Relaxed structures: NbCo2Ga

Superlattices of NbCo2Ga and NbCo2Al were built with (001) interfaces. Each has n planes of Ga and then n of Al, and n was varied. Each stands free: its atoms and lattice relaxed, so the two kinds of layer share one in-plane lattice. The two pure crystals are given unstrained, in the same structure.

NbCo2Ga (Fm-3m), spin-polarized, relaxed in PBEsol (VASP):
{"group": "Fm-3m", "cell": {"a": 5.878}, "sites": [["Co", "8c", 0.25, 0.25, 0.25], ["Ga", "4b", 0, 0, 0.5], ["Nb", "4a", 0, 0, 0]]}

NbCo2Ga (Fm-3m), spin-polarized, relaxed in WC (GPAW):
{"group": "Fm-3m", "cell": {"a": 5.902}, "sites": [["Co", "8c", 0.25, 0.25, 0.25], ["Ga", "4b", 0, 0, 0.5], ["Nb", "4a", 0, 0, 0]]}

NbCo2Ga (Fm-3m), spin-polarized, relaxed in MS1 (VASP):
{"group": "Fm-3m", "cell": {"a": 5.918}, "sites": [["Co", "8c", 0.25, 0.25, 0.25], ["Ga", "4b", 0, 0, 0.5], ["Nb", "4a", 0, 0, 0]]}

NbCo2Ga (Fm-3m), spin-polarized, relaxed in SCAN (GPAW):
{"group": "Fm-3m", "cell": {"a": 5.915}, "sites": [["Co", "8c", 0.25, 0.25, 0.25], ["Ga", "4b", 0, 0, 0.5], ["Nb", "4a", 0, 0, 0]]}

Nb2Co4AlGa (P4/mmm), 1 + 1 superlattice, spin-polarized, relaxed in WC (GPAW):
{"group": "P4/mmm", "cell": {"a": 4.173, "c": 5.91}, "sites": [["Al", "1c", 0.5, 0.5, 0], ["Co", "4i", 0, 0.5, 0.2481], ["Ga", "1b", 0, 0, 0.5], ["Nb", "1a", 0, 0, 0], ["Nb", "1d", 0.5, 0.5, 0.5]]}

Nb2Co4AlGa (P4/mmm), 1 + 1 superlattice, spin-polarized, relaxed in MS1 (VASP):
{"group": "P4/mmm", "cell": {"a": 4.189, "c": 5.936}, "sites": [["Al", "1c", 0.5, 0.5, 0], ["Co", "4i", 0, 0.5, 0.2487], ["Ga", "1b", 0, 0, 0.5], ["Nb", "1a", 0, 0, 0], ["Nb", "1d", 0.5, 0.5, 0.5]]}

Nb2Co4AlGa (P4/mmm), 1 + 1 superlattice, spin-polarized, relaxed in SCAN (GPAW):
{"group": "P4/mmm", "cell": {"a": 4.192, "c": 5.932}, "sites": [["Al", "1c", 0.5, 0.5, 0], ["Co", "4i", 0, 0.5, 0.2479], ["Ga", "1b", 0, 0, 0.5], ["Nb", "1a", 0, 0, 0], ["Nb", "1d", 0.5, 0.5, 0.5]]}

NbCo2Al (Fm-3m), spin-polarized, relaxed in PBEsol (VASP):
{"group": "Fm-3m", "cell": {"a": 5.89}, "sites": [["Al", "4b", 0, 0, 0.5], ["Co", "8c", 0.25, 0.25, 0.25], ["Nb", "4a", 0, 0, 0]]}

NbCo2Al (Fm-3m), spin-polarized, relaxed in WC (GPAW):
{"group": "Fm-3m", "cell": {"a": 5.907}, "sites": [["Al", "4b", 0, 0, 0.5], ["Co", "8c", 0.25, 0.25, 0.25], ["Nb", "4a", 0, 0, 0]]}

NbCo2Al (Fm-3m), spin-polarized, relaxed in SCAN (GPAW):
{"group": "Fm-3m", "cell": {"a": 5.924}, "sites": [["Al", "4b", 0, 0, 0.5], ["Co", "8c", 0.25, 0.25, 0.25], ["Nb", "4a", 0, 0, 0]]}
